Relaxed structures: ZrZnInAl

One point defect at a time was put into ZrZnInAl: In-on-Al antisite; In vacancy. The perfect cell has 32 atoms. Its lattice was held, and the atoms relaxed.

A neutral In-on-Al antisite in ZrZnInAl (Pmmm), 32-atom cell, relaxed in r2SCAN:
{"group": "Fmmm", "cell": {"a": 8.511, "b": 16.534, "c": 16.68}, "sites": [["Al", "4b", 0, 0, 0.5], ["Al", "8c", 0, 0.25, 0.25], ["Al", "8h", 0, 0.2496, 0], ["Al", "8i", 0, 0, 0.2493], ["In", "4a", 0, 0, 0], ["In", "16k", 0.25, 0.1252, 0.25], ["In", "16o", 0.2477, 0.1276, 0.5], ["Zn", "16j", 0.25, 0.25, 0.1259], ["Zn", "16n", 0.2465, 0, 0.373], ["Zr", "16m", 0, 0.1252, 0.3747], ["Zr", "16m", 0, 0.1269, 0.1265]]}

A neutral In-on-Al antisite in ZrZnInAl (Pmmm), 32-atom cell, relaxed in PBEsol:
{"group": "Fmmm", "cell": {"a": 8.448, "b": 16.428, "c": 16.565}, "sites": [["Al", "4b", 0, 0, 0.5], ["Al", "8c", 0, 0.25, 0.25], ["Al", "8h", 0, 0.2496, 0], ["Al", "8i", 0, 0, 0.2493], ["In", "4a", 0, 0, 0], ["In", "16k", 0.25, 0.1251, 0.25], ["In", "16o", 0.2478, 0.1275, 0.5], ["Zn", "16j", 0.25, 0.25, 0.1259], ["Zn", "16n", 0.2467, 0, 0.3732], ["Zr", "16m", 0, 0.1252, 0.3747], ["Zr", "16m", 0, 0.1269, 0.1264]]}

A neutral In vacancy in ZrZnInAl (Pmmm), 32-atom cell, relaxed in r2SCAN:
{"group": "Fmmm", "cell": {"a": 8.511, "b": 16.534, "c": 16.68}, "sites": [["Al", "16k", 0.25, 0.125, 0.25], ["Al", "16o", 0.232, 0.121, 0.5], ["In", "4a", 0, 0, 0], ["In", "8c", 0, 0.25, 0.25], ["In", "8h", 0, 0.2426, 0], ["In", "8i", 0, 0, 0.2529], ["Zn", "16m", 0, 0.1219, 0.3795], ["Zn", "16m", 0, 0.124, 0.1255], ["Zr", "16j", 0.25, 0.25, 0.1241], ["Zr", "16n", 0.2482, 0, 0.1252]]}

A neutral In vacancy in ZrZnInAl (Pmmm), 32-atom cell, relaxed in PBEsol:
{"group": "Fmmm", "cell": {"a": 8.448, "b": 16.428, "c": 16.565}, "sites": [["Al", "16k", 0.25, 0.125, 0.25], ["Al", "16o", 0.2297, 0.1205, 0.5], ["In", "4a", 0, 0, 0], ["In", "8c", 0, 0.25, 0.25], ["In", "8h", 0, 0.2417, 0], ["In", "8i", 0, 0, 0.2526], ["Zn", "16m", 0, 0.1219, 0.3792], ["Zn", "16m", 0, 0.1239, 0.1254], ["Zr", "16j", 0.25, 0.25, 0.124], ["Zr", "16n", 0.2485, 0, 0.1254]]}
